Trigonal Ir2AlSi2 from first principles

This crystal was modelled from Co2AlSi2 (P-3m1) by replacing Co by Ir.

We optimised the atoms and lattice with plane-wave PBEsol in Quantum ESPRESSO, keeping the symmetry. For comparison we relaxed it with the machine-learned potential MACE-MPA-0 and PW91 (VASP).

Computing times, on virtual CPUs of a shared server
Method | k-points | One run
PBEsol (Quantum ESPRESSO) | 12×12×9 | 2.2 min on 2 CPUs
PW91 (VASP) | 12×12×9 | not given
TPSS (VASP) | 12×12×9 | not given
MACE-MPA-0 | n/a | under 1 s on 1 CPU
One run is the wall time to compute the 5-atom cell from scratch, at fixed geometry with those k-points, plus any analysis of its bands, orbitals and charges, which differs between methods.

The density of states is a broadened average over interpolated bands, and can be 20% or more from the value at the Fermi level itself.

Property | Method and value
Formation energy (eV/atom) | PBEsol gives −0.635, MACE-MPA-0 gives −0.634, PW91 gives −0.599
Volume per atom (Å³) | PBEsol gives 14.64, MACE-MPA-0 gives 15.10, PW91 gives 15.13
Bulk modulus (GPa) | MACE-MPA-0 gives 207
Density of states at E_F (states/eV per atom) | PBEsol gives 0.21, PW91 gives 0.21

It has no band gap in PBEsol, and the states at the Fermi level are mainly Ir d and Ir p.

At 0 K, MACE-MPA-0 finds no imaginary vibration in a supercell of 40 atoms.

The crystal is trigonal, P-3m1 (No. 164), with a = 4.126 Å, c = 4.966 Å. Its sites are Al 1a (0, 0, 0); Si 2d (1/3, 2/3, 0.347); Ir 2d (2/3, 1/3, 0.175).